Magnetic moments of Hf2NiGa8 (P4/mmm)

The starting structure is that of Sc2CoGa8 (P4/mmm), with Co replaced by Ni, and Sc replaced by Hf.

VASP relaxed the atoms and the lattice in PBE, with PBE PAW potentials (Ni_pv, Ga_d, Hf_pv), a 520 eV cutoff, Gaussian smearing of 0.1 eV and 7×7×3 k-points along the computed cell's own vectors. The spins are collinear and spin–orbit coupling is left out, so no moment has an orbital part. An atom's moment is the part within a sphere round it, so the atoms' moments needn't add up to the cell's.

Computing times, on virtual CPUs of a shared Intel Xeon server
Method | k-points | Work | Runs | Total CPU time
PBE (VASP) | 7×7×3 | 1 cell of 11 atoms, relaxed | 6 | 5.4 h
A total includes any relaxation, mostly from another method's geometry, and further runs for band edges, spin states, other properties or references, whose cells and meshes can differ.

The PBE formation energy is against the pure elements, each relaxed by the same method, and has no fitted corrections. In a test on known compounds, such values lay typically 0.05 eV per atom from measured enthalpies, and over 0.18 in one case of ten. It doesn't show whether the crystal is stable against other compounds.

The crystal is tetragonal (P4/mmm). Its 11-atom cell in POSCAR format:
Hf2NiGa8
1.0
4.1457 0 0
0 4.1457 0
0 0 10.7168
Ni Ga Hf
1 8 2
Direct
0 0 0
0 0.5 0.1239
0 0.5 0.8761
0.5 0 0.1239
0.5 0 0.8761
0.5 0.5 0.3072
0.5 0.5 0.6928
0 0.5 0.5
0.5 0 0.5
0 0 0.3129
0 0 0.6871

Spin moments in μB, in the same order of atoms:
PBE: 0.00 0.00 0.00 0.00 0.00 0.00 0.00 0.00 0.00 0.00 0.00

Net spin moment of the 11-atom cell: PBE gives 0.00 μB
Formation energy: PBE gives −0.341 eV/atom
Volume: PBE gives 16.74 Å³ per atom

In PBE the state given has no atom with a moment of 0.1 μB or more, and no gap or one of under 0.1 eV. Its spins started with sizes of 1.5 μB on Ni. The crystal was first relaxed from a start with parallel spins, and two other patterns of signs were then tried at that geometry. Both ended with much the same moments as the first. An order that wasn't tried may lie lower. The relaxation kept the symmetry of the atoms and their starting spins. Any distortions of under 0.02 Å were then averaged out.